Monoclinic Hf2Nb4B3C2 from first principles

Hf2Nb4B3C2 was derived from Hf2Nb4C5 (C2; itself made from Nb6C5 by substitution) by replacing 60% of the C by B in an ordered pattern.

Structure relaxed by PBE in the program VASP. Relaxed separately: the machine-learned potential PET-OMat-S.

Computing times, on virtual CPUs of a shared server
Method | k-points | One run
PBE (VASP) | 7×7×6 | 2.7 min on 4 CPUs
r2SCAN (VASP) | 7×7×6 | 4.4 min on 6 CPUs
PET-OMat-S | n/a | under 1 s on 1 CPU
One run is the wall time to compute the 11-atom cell from scratch, at fixed geometry with those k-points, plus any analysis of its bands, orbitals and charges, which differs between methods.

The density of states is a broadened average over interpolated bands, and can be 20% or more from the value at the Fermi level itself. The formation energy's elemental references include diamond-cubic C.

data_Hf2Nb4B3C2
_symmetry_space_group_name_H-M 'C2'
_symmetry_Int_Tables_number 5
_cell_length_a 5.669
_cell_length_b 9.756
_cell_length_c 5.643
_cell_angle_alpha 90
_cell_angle_beta 110.12
_cell_angle_gamma 90
loop_
_atom_site_label
_atom_site_fract_x
_atom_site_fract_y
_atom_site_fract_z
B1 0 0.5055 0.5
B2 0 0.3341 0
C1 0 0.663 0
B3 0 0.1616 0.5
C2 0 0.8293 0.5
Nb1 0.238 0.5 0.26
Nb2 0.262 0.1749 0.2517
Hf1 0.2438 0.8284 0.2506

Method | Formation energy (eV/atom) | Volume per atom (Å³) | Bulk modulus (GPa) | Density of states within 0.4 eV of E_F (states/eV per atom)
PBE | −0.637 | 13.32 | n/a | 0.37
PET-OMat-S | −0.625 | 13.42 | 198 | n/a

It has no band gap in PBE, and the states at the Fermi level are mainly Nb d and Hf d.

At 0 K, PET-OMat-S finds no imaginary vibration at the zone centre. Its PBE energy of mixing from Hf2Nb4C5 and Hf2Nb4B5 in the C2 structure is −7 meV/atom.